Relaxed structures: MoS2

A uniaxial stress strained a sheet of MoS2 in its plane, at right angles to a shortest lattice vector. Positive strain is tensile. The atoms and the rest of the lattice relaxed, so that the only stress is the imposed one.

A sheet of MoS2, +0.5% uniaxial strain in its plane, at right angles to a shortest lattice vector, relaxed in PBE (VASP):
3
Lattice="0 3.1793 0 -2.7703 -1.5896 0 0 0 16.126" pbc="T T F"
S -1.846 0 6.503
Mo -0.001 0 8.063
S -1.846 0 9.624

A sheet of MoS2, +1% uniaxial strain in its plane, at right angles to a shortest lattice vector, relaxed in PBE (VASP):
3
Lattice="0 3.1755 0 -2.7841 -1.5878 0 0 0 16.126" pbc="T T F"
S -1.855 0 6.505
Mo -0.002 0 8.063
S -1.855 0 9.622

A sheet of MoS2, +1.5% uniaxial strain in its plane, at right angles to a shortest lattice vector, relaxed in PBE (VASP):
3
Lattice="0 3.1719 0 -2.7979 -1.586 0 0 0 16.126" pbc="T T F"
S -1.863 0 6.507
Mo -0.004 0 8.063
S -1.863 0 9.62

A sheet of MoS2, +1.5% uniaxial strain in its plane, at right angles to a shortest lattice vector, other dimensions held, relaxed in PBE (VASP):
3
Lattice="0 3.183 0 -2.7979 -1.5915 0 0 0 16.126" pbc="T T F"
S -1.864 0 6.508
Mo -0.003 0 8.063
S -1.864 0 9.618
